Relaxed structures: Zn6SeTe5

A uniaxial stress strained Zn6SeTe5 along [1-100]. Positive strain is tensile. The atoms and the rest of the lattice relaxed, so that the only stress is the imposed one.

Zn6SeTe5 (P3m1), relaxed in vdW-DF-cx (SIESTA):
{"group": "P3m1", "cell": {"a": 4.268, "c": 20.867}, "sites": [["Se", "1b", "1/3", "2/3", 0.4595], ["Te", "1b", "1/3", "2/3", 0.1282], ["Te", "1b", "1/3", "2/3", 0.7881], ["Te", "1c", "2/3", "1/3", 0.2981], ["Te", "1c", "2/3", "1/3", 0.6184], ["Te", "1c", "2/3", "1/3", 0.9582], ["Zn", "1b", "1/3", "2/3", 0.0016], ["Zn", "1b", "1/3", "2/3", 0.3417], ["Zn", "1b", "1/3", "2/3", 0.6615], ["Zn", "1c", "2/3", "1/3", 0.1716], ["Zn", "1c", "2/3", "1/3", 0.4914], ["Zn", "1c", "2/3", "1/3", 0.8316]]}

Zn6SeTe5 (P3m1), -2% uniaxial strain along [1-100], relaxed in PBEsol (VASP):
{"group": "Cm", "cell": {"a": 7.188, "b": 4.27, "c": 20.951, "beta": 90.02}, "sites": [["Se", "2a", 0.3286, 0, 0.5413], ["Te", "2a", 0.1711, 0.5, 0.703], ["Te", "2a", 0.1715, 0.5, 0.0424], ["Te", "2a", 0.1724, 0.5, 0.3818], ["Te", "2a", 0.3285, 0, 0.8726], ["Te", "2a", 0.3289, 0, 0.2121], ["Zn", "2a", 0.1641, 0.5, 0.5076], ["Zn", "2a", 0.1656, 0.5, 0.8281], ["Zn", "2a", 0.166, 0.5, 0.1676], ["Zn", "2a", 0.3339, 0, 0.6582], ["Zn", "2a", 0.3343, 0, 0.9979], ["Zn", "2a", 0.3352, 0, 0.3373]]}

Zn6SeTe5 (P3m1), -2% uniaxial strain along [1-100], relaxed in vdW-DF-cx (SIESTA):
{"group": "Cm", "cell": {"a": 7.243, "b": 4.306, "c": 20.932, "beta": 90.01}, "sites": [["Se", "2a", 0.3283, 0, 0.5408], ["Te", "2a", 0.1716, 0.5, 0.7023], ["Te", "2a", 0.172, 0.5, 0.042], ["Te", "2a", 0.1729, 0.5, 0.3819], ["Te", "2a", 0.3279, 0, 0.8721], ["Te", "2a", 0.3282, 0, 0.2121], ["Zn", "2a", 0.1642, 0.5, 0.5084], ["Zn", "2a", 0.1654, 0.5, 0.8282], ["Zn", "2a", 0.1656, 0.5, 0.168], ["Zn", "2a", 0.334, 0, 0.6581], ["Zn", "2a", 0.3345, 0, 0.998], ["Zn", "2a", 0.3353, 0, 0.3381]]}

Zn6SeTe5 (P3m1), -1% uniaxial strain along [1-100], relaxed in PBEsol (VASP):
{"group": "Cm", "cell": {"a": 7.261, "b": 4.252, "c": 20.919, "beta": 90.01}, "sites": [["Se", "2a", 0.3311, 0, 0.5412], ["Te", "2a", 0.1687, 0.5, 0.7028], ["Te", "2a", 0.1689, 0.5, 0.0423], ["Te", "2a", 0.1692, 0.5, 0.3816], ["Te", "2a", 0.3312, 0, 0.8725], ["Te", "2a", 0.3313, 0, 0.212], ["Zn", "2a", 0.1655, 0.5, 0.5077], ["Zn", "2a", 0.1663, 0.5, 0.8283], ["Zn", "2a", 0.1664, 0.5, 0.1678], ["Zn", "2a", 0.3335, 0, 0.6583], ["Zn", "2a", 0.3337, 0, 0.998], ["Zn", "2a", 0.334, 0, 0.3375]]}

Zn6SeTe5 (P3m1), -1% uniaxial strain along [1-100], relaxed in vdW-DF-cx (SIESTA):
{"group": "Cm", "cell": {"a": 7.317, "b": 4.284, "c": 20.909, "beta": 90.01}, "sites": [["Se", "2a", 0.3317, 0, 0.5407], ["Te", "2a", 0.1686, 0.5, 0.7021], ["Te", "2a", 0.1692, 0.5, 0.0419], ["Te", "2a", 0.1693, 0.5, 0.3818], ["Te", "2a", 0.3307, 0, 0.8719], ["Te", "2a", 0.331, 0, 0.212], ["Zn", "2a", 0.166, 0.5, 0.8282], ["Zn", "2a", 0.1662, 0.5, 0.1682], ["Zn", "2a", 0.1662, 0.5, 0.5086], ["Zn", "2a", 0.3332, 0, 0.6582], ["Zn", "2a", 0.334, 0, 0.9981], ["Zn", "2a", 0.334, 0, 0.3383]]}

Zn6SeTe5 (P3m1), +1% uniaxial strain along [1-100], relaxed in PBEsol (VASP):
{"group": "Cm", "cell": {"a": 7.408, "b": 4.219, "c": 20.848, "beta": 90.0}, "sites": [["Se", "2a", 0.1651, 0.5, 0.541], ["Te", "2a", 0.1648, 0.5, 0.8722], ["Te", "2a", 0.165, 0.5, 0.2117], ["Te", "2a", 0.335, 0, 0.7026], ["Te", "2a", 0.3351, 0, 0.042], ["Te", "2a", 0.3354, 0, 0.3813], ["Zn", "2a", 0.1666, 0.5, 0.6587], ["Zn", "2a", 0.1666, 0.5, 0.9983], ["Zn", "2a", 0.167, 0.5, 0.3377], ["Zn", "2a", 0.3327, 0, 0.5078], ["Zn", "2a", 0.3332, 0, 0.8286], ["Zn", "2a", 0.3334, 0, 0.1681]]}

Zn6SeTe5 (P3m1), +1% uniaxial strain along [1-100], relaxed in vdW-DF-cx (SIESTA):
{"group": "Cm", "cell": {"a": 7.465, "b": 4.249, "c": 20.824, "beta": 90.01}, "sites": [["Se", "2a", 0.1645, 0.5, 0.5403], ["Te", "2a", 0.1637, 0.5, 0.8716], ["Te", "2a", 0.1639, 0.5, 0.2117], ["Te", "2a", 0.336, 0, 0.7018], ["Te", "2a", 0.3362, 0, 0.0417], ["Te", "2a", 0.3363, 0, 0.3814], ["Zn", "2a", 0.1674, 0.5, 0.6585], ["Zn", "2a", 0.1677, 0.5, 0.9985], ["Zn", "2a", 0.1677, 0.5, 0.3386], ["Zn", "2a", 0.3322, 0, 0.8286], ["Zn", "2a", 0.3322, 0, 0.5087], ["Zn", "2a", 0.3323, 0, 0.1686]]}

Zn6SeTe5 (P3m1), +2% uniaxial strain along [1-100], relaxed in PBEsol (VASP):
{"group": "Cm", "cell": {"a": 7.481, "b": 4.204, "c": 20.81, "beta": 90.01}, "sites": [["Se", "2a", 0.1632, 0.5, 0.5409], ["Te", "2a", 0.1629, 0.5, 0.8721], ["Te", "2a", 0.1631, 0.5, 0.2116], ["Te", "2a", 0.337, 0, 0.7024], ["Te", "2a", 0.3371, 0, 0.0418], ["Te", "2a", 0.3376, 0, 0.3812], ["Zn", "2a", 0.167, 0.5, 0.6588], ["Zn", "2a", 0.1671, 0.5, 0.9984], ["Zn", "2a", 0.1676, 0.5, 0.3379], ["Zn", "2a", 0.3314, 0, 0.5079], ["Zn", "2a", 0.3329, 0, 0.8288], ["Zn", "2a", 0.333, 0, 0.1682]]}

Zn6SeTe5 (P3m1), +2% uniaxial strain along [1-100], relaxed in vdW-DF-cx (SIESTA):
{"group": "Cm", "cell": {"a": 7.539, "b": 4.232, "c": 20.777, "beta": 90.01}, "sites": [["Se", "2a", 0.1623, 0.5, 0.5402], ["Te", "2a", 0.1614, 0.5, 0.2115], ["Te", "2a", 0.1619, 0.5, 0.8715], ["Te", "2a", 0.3381, 0, 0.7016], ["Te", "2a", 0.3384, 0, 0.0415], ["Te", "2a", 0.3388, 0, 0.3812], ["Zn", "2a", 0.1678, 0.5, 0.6586], ["Zn", "2a", 0.1681, 0.5, 0.9987], ["Zn", "2a", 0.1685, 0.5, 0.3388], ["Zn", "2a", 0.331, 0, 0.5088], ["Zn", "2a", 0.3316, 0, 0.1687], ["Zn", "2a", 0.3321, 0, 0.8288]]}

Zn6SeTe5 (P3m1), +2% uniaxial strain along [1-100], other dimensions held, relaxed in PBEsol (VASP):
{"group": "Cm", "cell": {"a": 7.481, "b": 4.235, "c": 20.886, "beta": 90.0}, "sites": [["Se", "2a", 0.1643, 0.5, 0.541], ["Te", "2a", 0.1639, 0.5, 0.8721], ["Te", "2a", 0.164, 0.5, 0.2115], ["Te", "2a", 0.3361, 0, 0.0418], ["Te", "2a", 0.3361, 0, 0.7025], ["Te", "2a", 0.3364, 0, 0.3811], ["Zn", "2a", 0.167, 0.5, 0.9984], ["Zn", "2a", 0.167, 0.5, 0.6589], ["Zn", "2a", 0.1673, 0.5, 0.3379], ["Zn", "2a", 0.332, 0, 0.5078], ["Zn", "2a", 0.333, 0, 0.8288], ["Zn", "2a", 0.333, 0, 0.1682]]}

Zn6SeTe5 (P3m1), +2% uniaxial strain along [1-100], other dimensions held, relaxed in vdW-DF-cx (SIESTA):
{"group": "Cm", "cell": {"a": 7.539, "b": 4.267, "c": 20.873, "beta": 90.0}, "sites": [["Se", "2a", 0.1633, 0.5, 0.5403], ["Te", "2a", 0.1641, 0.5, 0.2115], ["Te", "2a", 0.1641, 0.5, 0.8715], ["Te", "2a", 0.336, 0, 0.0414], ["Te", "2a", 0.3361, 0, 0.3812], ["Te", "2a", 0.3369, 0, 0.7017], ["Zn", "2a", 0.1669, 0.5, 0.9987], ["Zn", "2a", 0.167, 0.5, 0.3387], ["Zn", "2a", 0.1678, 0.5, 0.6587], ["Zn", "2a", 0.3313, 0, 0.5088], ["Zn", "2a", 0.3332, 0, 0.1687], ["Zn", "2a", 0.3333, 0, 0.8288]]}
